Crystal record: BaSr2MgTe4 (Cmmm)

BaSr2MgTe4 was derived from Ba3CaTe4 (Cmmm) by replacing 66.7% of the Ba by Sr in an ordered pattern, then replacing Ca by Mg.

Our DFT code relaxed the cell in r2SCAN, with our DFT code's soft PAW datasets, plane waves to 500 eV, Gaussian smearing of 0.02 eV. That geometry also served for the hybrid HSE06 (VASP). A copy was also relaxed with PBEsol (VASP).

Computing times, on virtual CPUs of a shared AMD EPYC server
Method | k-points | One run
r2SCAN (our DFT code) | 3×3×5 | 52 s on 1 CPU
PBEsol (VASP) | 3×3×5 | not given
HSE06 (VASP) | 2×2×3 | not given
One run is the wall time to compute the 8-atom cell from scratch, at fixed geometry with those k-points, plus any analysis of its bands, orbitals and charges, which differs between methods.

Spin-orbit coupling is left out of the properties listed below, though the crystal holds Te.

data_BaSr2MgTe4
_symmetry_space_group_name_H-M 'Cmmm'
_symmetry_Int_Tables_number 65
_cell_length_a 9.363
_cell_length_b 13.237
_cell_length_c 4.666
_cell_angle_alpha 90
_cell_angle_beta 90
_cell_angle_gamma 90
loop_
_atom_site_label
_atom_site_fract_x
_atom_site_fract_y
_atom_site_fract_z
Mg1 0 0.5 0
Te1 0.279 0 0.5
Te2 0 0.2643 0
Ba1 0 0 0
Sr1 0.25 0.25 0.5

Ba has 6 Te at 3.50 Å; Sr has 6 Te at 3.31 to 3.32 Å; Mg has 6 Te at 3.12 Å.

Property | r2SCAN | HSE06 | PBEsol
Band gap (eV) | 1.97 | 2.29 | 1.39
Formation energy (eV/atom) | −1.750 | n/a | −1.479
Volume per atom (Å³) | 36.14 | n/a | 34.73
Mean static permittivity | 15.7 | n/a | 15.4
Bulk modulus (GPa) | n/a | n/a | 37
Harmonic-mean electron mass (m_e) | 0.389 | n/a | 0.363

In r2SCAN the gap is indirect; the valence edge is mainly Te p; the conduction edge is mainly Sr d and Ba d. PBEsol+D4 in our DFT code has no result, as its dispersion term jumps near this geometry.

At 0 K, r2SCAN finds no imaginary vibration at the zone centre.